Relaxed structures: ZrTe2

The amount of Ga in ZrTe2 was varied, by putting it in place of one Zr atom in cells of 27 and 12 atoms. In each cell the atoms and the lattice relaxed.

Ga substituting for Zr in ZrTe2 (P-3m1), 11.1% Ga, relaxed in r2SCAN+D3(BJ) (VASP):
{"group": "R-3m", "cell": {"a": 11.975, "c": 19.964}, "sites": [["Ga", "3a", 0, 0, 0], ["Te", "18h", 0.1105, 0.2209, 0.9147], ["Te", "18h", 0.1107, 0.2213, 0.2441], ["Te", "18h", 0.1109, 0.2217, 0.5781], ["Zr", "6c", 0, 0, 0.3333], ["Zr", "18f", 0, 0.3349, 0]]}

Ga substituting for Zr in ZrTe2 (P-3m1), 11.1% Ga, relaxed in rev-vdW-DF2 (VASP):
{"group": "R-3m", "cell": {"a": 11.87, "c": 19.836}, "sites": [["Ga", "3a", 0, 0, 0], ["Te", "18h", 0.1088, 0.5544, 0.5792], ["Te", "18h", 0.1103, 0.2206, 0.2415], ["Te", "18h", 0.1108, 0.2217, 0.5759], ["Zr", "6c", 0, 0, 0.3334], ["Zr", "18f", 0, 0.3366, 0]]}

Ga substituting for Zr in ZrTe2 (P-3m1), 25% Ga, relaxed in r2SCAN+D3(BJ) (VASP):
{"group": "C2/m", "cell": {"a": 13.236, "b": 7.984, "c": 9.557, "beta": 133.54}, "sites": [["Ga", "2a", 0, 0, 0], ["Te", "4i", 0.2001, 0, 0.668], ["Te", "4i", 0.2044, 0.5, 0.6698], ["Te", "8j", 0.0461, 0.2475, 0.8337], ["Zr", "2b", 0, 0.5, 0], ["Zr", "4f", 0.25, 0.25, 0.5]]}

Ga substituting for Zr in ZrTe2 (P-3m1), 25% Ga, relaxed in rev-vdW-DF2 (VASP):
{"group": "C2/m", "cell": {"a": 13.159, "b": 7.944, "c": 9.52, "beta": 133.58}, "sites": [["Ga", "2a", 0, 0, 0], ["Te", "4i", 0.1971, 0, 0.6672], ["Te", "4i", 0.1986, 0.5, 0.6654], ["Te", "8j", 0.0487, 0.2498, 0.8327], ["Zr", "2b", 0, 0.5, 0], ["Zr", "4f", 0.25, 0.25, 0.5]]}
